Crystal record: Ca2In3As3 (P4mm)

The starting structure is that of CaSn3 (Pm-3m), with Sn replaced by equal parts of In and As in one ordered arrangement.

We optimised the atoms and lattice with plane-wave PBEsol, keeping the symmetry. For comparison we relaxed it with the machine-learned potential SevenNet-l3i5.

Computing times, on virtual CPUs of a shared Intel Xeon (Granite Rapids) server
Method | k-points | One run
PBEsol | 9×9×4 | 38 s on 1 CPU
r2SCAN | 9×9×4 | 2 min on 1 CPU
SevenNet-l3i5 | n/a | under 1 s on 1 CPU
One run is the wall time to compute the 8-atom cell from scratch, at fixed geometry with those k-points, plus any analysis of its bands, orbitals and charges, which differs between methods.

A machine-learned potential finds that this structure, once disturbed, distorts and gains at least 8 meV per atom. The density of states is a broadened average over interpolated bands, and can be 20% or more from the value at the Fermi level itself. The k-mesh alone can make changes of about 3% in the density of states, so its trend here is hardly resolved.

The crystal is tetragonal (P4mm). Its primitive cell in POSCAR format:
Ca2In3As3
1.0
3.1292 0 3.1292
3.1292 0 -3.1292
0 9.4275 0
Ca As In
2 3 3
Direct
0 0 0.9509
0 0 0.5159
0.5 0.5 0.0398
0.5 0 0.7319
0 0.5 0.7319
0.5 0 0.2506
0 0.5 0.2506
0.5 0.5 0.5284

Property | Method and value
Formation energy (eV/atom) | PBEsol gives −0.464, SevenNet-l3i5 gives −0.430
Volume per atom (Å³) | PBEsol gives 23.08, SevenNet-l3i5 gives 25.92
Bulk modulus (GPa) | PBEsol gives 44, SevenNet-l3i5 gives 22
Density of states at E_F (states/eV per atom) | PBEsol gives 0.28
Shear modulus (GPa) | PBEsol gives 21, SevenNet-l3i5 gives 5
Highest phonon at Γ (cm⁻¹) | PBEsol gives 213, SevenNet-l3i5 gives 191

It has no band gap in PBEsol, and the states at the Fermi level are mainly As p and In p.

At 0 K, PBEsol finds no imaginary vibration at the zone centre, though SevenNet-l3i5 finds it unstable, with imaginary vibration in a supercell of 32 atoms (down to 32i cm⁻¹).